Crystal record: Mo4S3 (R-3m)

This crystal was built from Mo4Se3 (R-3m; itself made from Bi4Te3 by substitution) by replacing Se by S.

VASP relaxed the cell in PBE+D3(BJ), with PBE PAW potentials (S, Mo_sv), a 450 eV cutoff, Gaussian smearing of 0.1 eV.

Computing times, on virtual CPUs of a shared server
Method | k-points | One run
PBE+D3(BJ) (VASP) | 12×12×12 | 3.2 min on 2 CPUs
r2SCAN+rVV10 (VASP) | 12×12×12 | 5.6 min on 6 CPUs
One run is the wall time to compute the 7-atom cell from scratch, at fixed geometry with those k-points, plus any analysis of its bands, orbitals and charges, which differs between methods.

A machine-learned potential finds that this structure, once disturbed, distorts and gains at least 83 meV per atom. The density of states is a broadened average over interpolated bands, and can be 20% or more from the value at the Fermi level itself. The formation energy's elemental references include the S8 molecule.

Formation energy (eV/atom): PBE+D3(BJ) gives −0.199
Volume per atom (Å³): PBE+D3(BJ) gives 15.21
Density of states at E_F (states/eV per atom): PBE+D3(BJ) gives 0.71

It has no band gap in PBE+D3(BJ), and the states at the Fermi level are mainly Mo d. The tight-binding model GFN1-xTB has no result, as it relaxes the crystal to another structure.

Trigonal, R-3m (No. 166, hexagonal axes), with a = 3.056 Å, c = 39.478 Å
S 3a (0, 0, 0), 6c (0, 0, 0.4213)
Mo 6c (0, 0, 0.2864), 6c (0, 0, 0.1453)